Magnetic moments of VI3O9 (P63)

The starting structure is that of InI3O9 (P63), with In replaced by V.

Method
VASP relaxed the atoms and the lattice in PBE+U, with PBE PAW potentials (O, V_pv, I), a 520 eV cutoff, Gaussian smearing of 0.05 eV, U = 3.25 eV on V d and 3×3×4 k-points along the computed cell's own vectors. r2SCAN was run once at that geometry, with no U, from the same starting spins. The spins are collinear and spin–orbit coupling is left out, so no moment has an orbital part. An atom's moment is the part within a sphere round it, so the atoms' moments needn't add up to the cell's. In a test, such moments on V to Ni lay typically 0.2 to 0.4 μB from measured ordered moments. In a test, a search of spin orders like the one below ended with antiparallel spins for three in four known antiferromagnets, and with parallel ones for seven in eight ferromagnets.

Computing times, on virtual CPUs of a shared server
Method | k-points | Work | Runs | Total CPU time
PBE+U (VASP) | 3×3×4 | 1 cell of 26 atoms, relaxed | 4 | 73 min
r2SCAN (VASP) | 3×3×4 | 1 cell of 26 atoms, fixed geometry | 1 | 48 min
A total includes any relaxation, mostly from another method's geometry, and further runs for band edges, spin states, other properties or references, whose cells and meshes can differ.

The PBE+U formation energy is against the pure elements, each relaxed by the same method but with no U on V. It includes the fitted corrections of Wang et al. (2021) that the Materials Project uses: −0.687 eV for each O and −1.700 eV for each V. In a test on known compounds, such values lay typically 0.05 eV per atom from measured enthalpies, and over 0.18 in one case of ten. It doesn't show whether the crystal is stable against other compounds.

Structure
The crystal is hexagonal, P63 (No. 173), with a = 9.365 Å, c = 5.441 Å. These and the sites are of the conventional cell, and the computed one has 26 atoms.

Element | Site | Position | Spin moment in PBE+U (μB) | Spin moment in r2SCAN (μB)
O | 6c | 0.0564, 0.2210, 0.0654 | 0.00 | 0.01
O | 6c | 0.2813, 0.4721, 0.4214 | 0.00 | 0.00
O | 6c | 0.5792, 0.1252, 0.4828 | −0.01 | −0.01
V | 2b | 1/3, 2/3, 0.1926 | 1.87 | 1.81
I | 6c | 0.3370, 0.3148, 0.3325 | 0.02 | 0.02

Results
Property | Method and value
Net spin moment of the 26-atom cell | PBE+U gives 4.00 μB, r2SCAN gives 4.00 μB
Formation energy | PBE+U gives −1.151 eV/atom
Volume | PBE+U gives 15.89 Å³ per atom

In PBE+U the state given has parallel spins, and a gap at the computed k-points. Its spins started with sizes of 3 μB on V. The crystal was first relaxed from a start with parallel spins, and one other pattern of signs was then tried at that geometry. The first state is the one given. The other had antiparallel spins that cancel, and lay 756 meV per atom of V above it. An order that wasn't tried may lie lower. The relaxation kept the symmetry of the atoms and their starting spins. Any distortions of under 0.02 Å were then averaged out.